Crystal record: Mg4Sn2S3Se3 (Cm)

Mg4Sn2S3Se3 was derived from Pb4Sn2S3Se3 (Cm; itself made from PbS by substitution) by replacing Pb by Mg.

We optimised the atoms and lattice with plane-wave PBEsol, keeping the symmetry. For comparison we relaxed it with the hybrid HSE06 and the machine-learned potential MACE-MPA-0.

Computing times, on virtual CPUs of a shared AMD EPYC server
Method | k-points | One run
PBEsol | 9×6×9 | 2.5 min on 2 CPUs
HSE06 | 9×6×9 | 2.6 min on 16 CPUs
MACE-MPA-0 | n/a | under 1 s on 1 CPU
One run is the wall time to compute the 12-atom cell from scratch, at fixed geometry with those k-points, plus any analysis of its bands, orbitals and charges, which differs between methods.

The formation energy's elemental references include the S8 molecule.

The crystal is monoclinic (Cm). Its primitive cell in extended XYZ format, in Å:
12
Lattice="0 -3.9018 0 -6.8143 0 -0.0395 3.4131 1.9509 -9.5253" pbc="T T T"
S -2.138 0 -7.997
S -0.954 -1.951 -1.374
S 0.019 0 -4.787
Se -4.69 0 -1.627
Se -3.346 -1.951 -4.761
Se 0.994 -1.951 -8.163
Sn 2.268 0 -6.405
Sn -2.138 0 -3.033
Mg -3.353 -1.951 -9.464
Mg 0.988 -1.951 -3.199
Mg -3.506 -1.951 -0.114
Mg -1.143 -1.951 -6.446

Property | PBEsol | HSE06 | MACE-MPA-0
Band gap (eV) | 0.72 | 1.27 | n/a
Formation energy (eV/atom) | −0.999 | −1.037 | −0.944
Volume per atom (Å³) | 21.15 | 21.58 | 22.22
Bulk modulus (GPa) | 62 | n/a | 50
Harmonic-mean hole mass (m_e) | n/a | 0.54 | n/a
Shear modulus (GPa) | 34 | n/a | 24
Debye temperature from elasticity (K) | 334 | n/a | 282
Highest TO phonon at Γ (cm⁻¹) | 293 | n/a | 289

In PBEsol the gap is indirect; the valence edge is mainly Se p, Sn s and S p.

At 0 K, PBEsol finds no imaginary vibration at the zone centre.